Relaxed structures: Co3CuAl4

In Co3CuAl4, every Co atom was replaced by Ni, Rh or Ir. Each began in the structure of Co3CuAl4, and the atoms and the lattice relaxed within its symmetry.

Co3CuAl4 (P4/mmm), relaxed in optPBE-vdW (VASP):
{"group": "P4/mmm", "cell": {"a": 2.855, "c": 11.865}, "sites": [["Al", "2h", 0.5, 0.5, 0.1211], ["Al", "2h", 0.5, 0.5, 0.3624], ["Co", "1a", 0, 0, 0], ["Co", "2g", 0, 0, 0.2432], ["Cu", "1b", 0, 0, 0.5]]}

Co3CuAl4 (P4/mmm), relaxed in HSE06 (our DFT code):
{"group": "P4/mmm", "cell": {"a": 2.809, "c": 11.755}, "sites": [["Al", "2h", 0.5, 0.5, 0.1201], ["Al", "2h", 0.5, 0.5, 0.3607], ["Co", "1a", 0, 0, 0], ["Co", "2g", 0, 0, 0.241], ["Cu", "1b", 0, 0, 0.5]]}

Ni3CuAl4 (P4/mmm), relaxed in r2SCAN (our DFT code):
{"group": "P4/mmm", "cell": {"a": 2.877, "c": 11.605}, "sites": [["Al", "2h", 0.5, 0.5, 0.1226], ["Al", "2h", 0.5, 0.5, 0.3667], ["Cu", "1b", 0, 0, 0.5], ["Ni", "1a", 0, 0, 0], ["Ni", "2g", 0, 0, 0.2469]]}

Ni3CuAl4 (P4/mmm), relaxed in optPBE-vdW (VASP):
{"group": "P4/mmm", "cell": {"a": 2.912, "c": 11.774}, "sites": [["Al", "2h", 0.5, 0.5, 0.1223], ["Al", "2h", 0.5, 0.5, 0.3658], ["Cu", "1b", 0, 0, 0.5], ["Ni", "1a", 0, 0, 0], ["Ni", "2g", 0, 0, 0.2466]]}

Ni3CuAl4 (P4/mmm), relaxed in HSE06 (our DFT code):
{"group": "P4/mmm", "cell": {"a": 2.876, "c": 11.713}, "sites": [["Al", "2h", 0.5, 0.5, 0.1212], ["Al", "2h", 0.5, 0.5, 0.363], ["Cu", "1b", 0, 0, 0.5], ["Ni", "1a", 0, 0, 0], ["Ni", "2g", 0, 0, 0.2457]]}

Rh3CuAl4 (P4/mmm), relaxed in optPBE-vdW (VASP):
{"group": "P4/mmm", "cell": {"a": 2.992, "c": 12.13}, "sites": [["Al", "2h", 0.5, 0.5, 0.1258], ["Al", "2h", 0.5, 0.5, 0.3756], ["Cu", "1b", 0, 0, 0.5], ["Rh", "1a", 0, 0, 0], ["Rh", "2g", 0, 0, 0.2517]]}

Ir3CuAl4 (P4/mmm), relaxed in optPBE-vdW (VASP):
{"group": "P4/mmm", "cell": {"a": 3.005, "c": 12.174}, "sites": [["Al", "2h", 0.5, 0.5, 0.1264], ["Al", "2h", 0.5, 0.5, 0.3782], ["Cu", "1b", 0, 0, 0.5], ["Ir", "1a", 0, 0, 0], ["Ir", "2g", 0, 0, 0.2534]]}

Ir3CuAl4 (P4/mmm), relaxed in HSE06 (our DFT code):
{"group": "P4/mmm", "cell": {"a": 2.971, "c": 12.009}, "sites": [["Al", "2h", 0.5, 0.5, 0.1256], ["Al", "2h", 0.5, 0.5, 0.3765], ["Cu", "1b", 0, 0, 0.5], ["Ir", "1a", 0, 0, 0], ["Ir", "2g", 0, 0, 0.2517]]}

Ir3CuAl4 (P4/mmm), held on the lattice of Co3CuAl4, relaxed in r2SCAN (our DFT code):
{"group": "P4/mmm", "cell": {"a": 2.824, "c": 11.689}, "sites": [["Al", "2h", 0.5, 0.5, 0.1276], ["Al", "2h", 0.5, 0.5, 0.3825], ["Cu", "1b", 0, 0, 0.5], ["Ir", "1a", 0, 0, 0], ["Ir", "2g", 0, 0, 0.255]]}

Ir3CuAl4 (P4/mmm), held on the lattice of Co3CuAl4, relaxed in PBEsol (our DFT code):
{"group": "P4/mmm", "cell": {"a": 2.823, "c": 11.683}, "sites": [["Al", "2h", 0.5, 0.5, 0.1276], ["Al", "2h", 0.5, 0.5, 0.3827], ["Cu", "1b", 0, 0, 0.5], ["Ir", "1a", 0, 0, 0], ["Ir", "2g", 0, 0, 0.2551]]}

Ir3CuAl4 (P4/mmm), held on the lattice of Co3CuAl4, relaxed in optPBE-vdW (VASP):
{"group": "P4/mmm", "cell": {"a": 2.855, "c": 11.865}, "sites": [["Al", "2h", 0.5, 0.5, 0.1275], ["Al", "2h", 0.5, 0.5, 0.3822], ["Cu", "1b", 0, 0, 0.5], ["Ir", "1a", 0, 0, 0], ["Ir", "2g", 0, 0, 0.2553]]}

Ir3CuAl4 (P4/mmm), held on the lattice of Co3CuAl4, relaxed in HSE06 (our DFT code):
{"group": "P4/mmm", "cell": {"a": 2.808, "c": 11.756}, "sites": [["Al", "2h", 0.5, 0.5, 0.1271], ["Al", "2h", 0.5, 0.5, 0.3812], ["Cu", "1b", 0, 0, 0.5], ["Ir", "1a", 0, 0, 0], ["Ir", "2g", 0, 0, 0.254]]}
